Relaxed structures: Cu2AlBSe4

In Cu2AlBSe4, every Cu atom was replaced by Li or Au. Each began in the structure of Cu2AlBSe4, and the atoms and the lattice relaxed within its symmetry.

Cu2AlBSe4 (I-4), relaxed in rVV10+U (VASP):
{"group": "I-4", "cell": {"a": 5.541, "c": 10.532}, "sites": [["Al", "2b", 0, 0, 0.5], ["B", "2c", 0, 0.5, 0.25], ["Cu", "2a", 0, 0, 0], ["Cu", "2d", 0, 0.5, 0.75], ["Se", "8g", 0.2211, 0.2784, 0.1356]]}

Cu2AlBSe4 (I-4), relaxed in r2SCAN+D4 (our DFT code):
{"group": "I-4", "cell": {"a": 5.401, "c": 10.407}, "sites": [["Al", "2b", 0, 0, 0.5], ["B", "2c", 0, 0.5, 0.25], ["Cu", "2a", 0, 0, 0], ["Cu", "2d", 0, 0.5, 0.75], ["Se", "8g", 0.2221, 0.275, 0.1354]]}

Cu2AlBSe4 (I-4), relaxed in AM05 (SIESTA):
{"group": "I-4", "cell": {"a": 5.461, "c": 10.52}, "sites": [["Al", "2b", 0, 0, 0.5], ["B", "2c", 0, 0.5, 0.25], ["Cu", "2a", 0, 0, 0], ["Cu", "2d", 0, 0.5, 0.75], ["Se", "8g", 0.2215, 0.2752, 0.1359]]}

Li2AlBSe4 (I-4), relaxed in r2SCAN (our DFT code):
{"group": "I-4", "cell": {"a": 5.781, "c": 9.846}, "sites": [["Al", "2b", 0, 0, 0.5], ["B", "2c", 0, 0.5, 0.25], ["Li", "2a", 0, 0, 0], ["Li", "2d", 0, 0.5, 0.75], ["Se", "8g", 0.2041, 0.7196, 0.3668]]}

Li2AlBSe4 (I-4), relaxed in rVV10+U (VASP):
{"group": "I-4", "cell": {"a": 5.795, "c": 10.008}, "sites": [["Al", "2b", 0, 0, 0.5], ["B", "2c", 0, 0.5, 0.25], ["Li", "2a", 0, 0, 0], ["Li", "2d", 0, 0.5, 0.75], ["Se", "8g", 0.2087, 0.7189, 0.3662]]}

Li2AlBSe4 (I-4), relaxed in r2SCAN+D4 (our DFT code):
{"group": "I-4", "cell": {"a": 5.753, "c": 9.812}, "sites": [["Al", "2b", 0, 0, 0.5], ["B", "2c", 0, 0.5, 0.25], ["Li", "2a", 0, 0, 0], ["Li", "2d", 0, 0.5, 0.75], ["Se", "8g", 0.2056, 0.7196, 0.3668]]}

Li2AlBSe4 (I-4), relaxed in AM05 (SIESTA):
{"group": "I-4", "cell": {"a": 5.826, "c": 9.876}, "sites": [["Al", "2b", 0, 0, 0.5], ["B", "2c", 0, 0.5, 0.25], ["Li", "2a", 0, 0, 0], ["Li", "2d", 0, 0.5, 0.75], ["Se", "8g", 0.2045, 0.7193, 0.3663]]}

Au2AlBSe4 (I-4), unstable to distortion according to a learned potential, relaxed in rVV10+U (VASP):
{"group": "I-4", "cell": {"a": 5.859, "c": 10.553}, "sites": [["Al", "2b", 0, 0, 0.5], ["Au", "2a", 0, 0, 0], ["Au", "2d", 0, 0.5, 0.75], ["B", "2c", 0, 0.5, 0.25], ["Se", "8g", 0.1955, 0.722, 0.3636]]}

Au2AlBSe4 (I-4), unstable to distortion according to a learned potential, relaxed in r2SCAN+D4 (our DFT code):
{"group": "I-4", "cell": {"a": 5.723, "c": 10.392}, "sites": [["Al", "2b", 0, 0, 0.5], ["Au", "2a", 0, 0, 0], ["Au", "2d", 0, 0.5, 0.75], ["B", "2c", 0, 0.5, 0.25], ["Se", "8g", 0.1971, 0.7231, 0.364]]}

Au2AlBSe4 (I-4), unstable to distortion according to a learned potential, relaxed in AM05 (SIESTA):
{"group": "I-4", "cell": {"a": 5.773, "c": 10.522}, "sites": [["Al", "2b", 0, 0, 0.5], ["Au", "2a", 0, 0, 0], ["Au", "2d", 0, 0.5, 0.75], ["B", "2c", 0, 0.5, 0.25], ["Se", "8g", 0.198, 0.7225, 0.3635]]}
